Relaxed structures: CaSi2

In CaSi2, a fraction x of the Si atoms was replaced by Ge. Every composition used one cell of 12 atoms with 8 of these sites, and the atoms and the lattice relaxed.

Ca4Si5Ge3 (R3m), relaxed in PBEsol (GPAW):
{"group": "R3m", "cell": {"a": 7.733, "c": 15.684}, "sites": [["Ca", "3a", 0, 0, 0.5002], ["Ca", "9b", 0.1676, 0.3352, 0.833], ["Ge", "9b", 0.0006, 0.5003, 0.3], ["Si", "3a", 0, 0, 0.3027], ["Si", "3a", 0, 0, 0.7005], ["Si", "9b", 0.1688, 0.3376, 0.0325]]}

CaSiGe (R3m), relaxed in r2SCAN (VASP):
{"group": "R3m", "cell": {"a": 3.901, "c": 15.8}, "sites": [["Ca", "3a", 0, 0, 0.9998], ["Ge", "3a", 0, 0, 0.8009], ["Si", "3a", 0, 0, 0.1992]]}

CaSiGe (R3m), relaxed in PBEsol (GPAW):
{"group": "R3m", "cell": {"a": 3.884, "c": 15.677}, "sites": [["Ca", "3a", 0, 0, 0.0003], ["Ge", "3a", 0, 0, 0.1999], ["Si", "3a", 0, 0, 0.7998]]}

Ca4SiGe7 (R3m), relaxed in PBEsol (GPAW):
{"group": "R3m", "cell": {"a": 7.875, "c": 15.644}, "sites": [["Ca", "3a", 0, 0, 0.5004], ["Ca", "9b", 0.1678, 0.3356, 0.8333], ["Ge", "3a", 0, 0, 0.7027], ["Ge", "9b", 0.0007, 0.5004, 0.2976], ["Ge", "9b", 0.1686, 0.3373, 0.0346], ["Si", "3a", 0, 0, 0.3003]]}
